Tetragonal BaZn3Ga from first principles

BaZn3Ga was modelled from SrZn3Ga (I4mm) by replacing Sr by Ba.

Our DFT code relaxed the cell in r2SCAN, with our DFT code's soft PAW datasets, plane waves to 500 eV, Gaussian smearing of 0.1 eV. A copy was also relaxed with PBEsol (our DFT code).

Computing times, on virtual CPUs of a shared AMD EPYC server
Method | k-points | One run
r2SCAN (our DFT code) | 8×8×8 | 50 s on 1 CPU
PBEsol (our DFT code) | 8×8×8 | 24 s on 1 CPU
r2SCAN+SOC (our DFT code) | 8×8×8 | 84 s on 1 CPU
r2SCAN-L (VASP) | 8×8×8 | not given
HSE06 (our DFT code) | 7×7×7 | 56 s on 4 CPUs
HISS+SOC (our DFT code) | 7×7×7 | 3.6 min on 12 CPUs
One run is the wall time to compute the 5-atom cell from scratch, at fixed geometry with those k-points, plus any analysis of its bands, orbitals and charges, which differs between methods.

The plasma energy is the unscreened one, from the bands' slopes on the Fermi surface, which was sampled on a fine grid of its own, and not on the k-mesh. It is not the plasmon's energy, which is shifted by transitions between bands. Among metals that have been measured, Drude fits to optical data mostly come within 10% of such values for simple and noble metals. They are up to about 40% lower for transition metals and their compounds, and lower still for strongly correlated ones. The mean over directions is a root mean square. The product ρλ of resistivity and mean free path follows from the Fermi surface alone, which was sampled on a fine grid of its own, and not on the k-mesh. It assumes one mean free path λ for all electrons, and gives neither ρ nor λ by itself. The smaller it is, the less resistivity a thin film's or wire's surfaces add. As a guide to real films it is rough: among metals that have been measured, fits to resistivity against thickness match it for some, and are larger for most, at times tenfold. The mean over directions is a harmonic one.

Method | Formation energy (eV/atom) | Volume per atom (Å³) | Drude plasma energy (mean over directions), in eV | Resistivity times mean free path, ρλ (mean over directions), in 10⁻¹⁶ Ω m²
r2SCAN | −0.288 | 21.91 | 4.87 | 14.5
PBEsol | −0.255 | 21.14 | 4.89 | 13.7

It has no band gap in r2SCAN. It has none in HSE06 or HISS+SOC either.

At 0 K, the machine-learned potential PET-OMat-S finds no imaginary vibration in a supercell of 40 atoms.

The crystal is tetragonal (I4mm). Its primitive cell in JSON:
{"lattice_angstrom": [[-4.5268, 0.0, 0.0], [0.0, 4.5268, 0.0], [2.2634, -2.2634, -5.345]], "species": ["Zn", "Zn", "Zn", "Ga", "Ba"], "fractional": [[0.6249, 0.6249, 0.2498], [0.7508, 0.2508, 0.5015], [0.2508, 0.7508, 0.5015], [0.3722, 0.3722, 0.7444], [0.9982, 0.9982, 0.9963]]}